Orthorhombic Hg2Mg2STe2Se from first principles

This crystal was built from Cd2Zn2SSe3 (Amm2; itself made from CdZnSe2 by substitution) by replacing Zn by Mg, then replacing 66.7% of the Se by Te in an ordered pattern, then replacing Cd by Hg.

Method
r2SCAN: meta-GGA DFT (our DFT code), gave the structure
HSE06: hybrid DFT (our DFT code), relaxed for itself
PBEsol: plane-wave DFT (our DFT code), relaxed for itself

Computing times, on virtual CPUs of a shared Intel Xeon server
Method | k-points | One run
r2SCAN (our DFT code) | 6×3×3 | 2.1 min on 1 CPU
r2SCAN (VASP) | 6×3×3 | not given
PBEsol (our DFT code) | 6×3×3 | 65 s on 1 CPU
rSCAN (VASP) | 6×3×3 | not given
MS0 (VASP) | 6×3×3 | not given
HSE06 (our DFT code) | 4×2×2 | 2.4 min on 1 CPU
Hartree-Fock+SOC (our DFT code) | 4×2×2 | 7.4 min on 8 CPUs
One run is the wall time to compute the 8-atom cell from scratch, at fixed geometry with those k-points, plus any analysis of its bands, orbitals and charges, which differs between methods. Semilocal runs correct the energies, forces and stresses of HSE06 (our DFT code) and Hartree-Fock+SOC (our DFT code) for a coarse k-mesh, and a single run's time leaves them out.

Spin-orbit coupling is left out of the properties listed below, though the crystal holds Hg and Te. The formation energy's elemental references include the S8 molecule. The HSE06 k-mesh is coarse, which can put its gap about 0.05 eV off.

Structure
The crystal is orthorhombic (Amm2). Its primitive cell in fractional coordinates:
a, b, c = 4.432, 7.556, 7.556 Å; α, β, γ = 71.98°, 90°, 90°
S 0 0.384 0.384
Mg 0.5 0.9895 0.9895
Mg 0.5 0.4798 0.4798
Se 0 0.8827 0.8827
Te 0.5 0.3735 0.869
Te 0.5 0.869 0.3735
Hg 0 0.5041 0.0175
Hg 0 0.0175 0.5041

Stability
At 0 K, r2SCAN finds no imaginary vibration at the zone centre.

Properties
Property | Method and value
Band gap (eV) | r2SCAN gives 0.79, HSE06 gives 1.20, PBEsol gives 0.41
Formation energy (eV/atom) | r2SCAN gives −0.726, HSE06 gives −0.738, PBEsol gives −0.585
Volume per atom (Å³) | r2SCAN gives 30.08, HSE06 gives 30.04, PBEsol gives 29.50
Bulk modulus (GPa) | PBEsol gives 44

In r2SCAN the gap is direct; the valence edge is mainly Te p. Hartree-Fock typically makes a semiconductor's gap 5.9 eV too wide. Hartree-Fock+SOC in our DFT code disagrees on the band gap, giving 6.36 eV. Local-orbital LDA in the program CP2K has no result, as its relaxation didn't settle in 14 steps.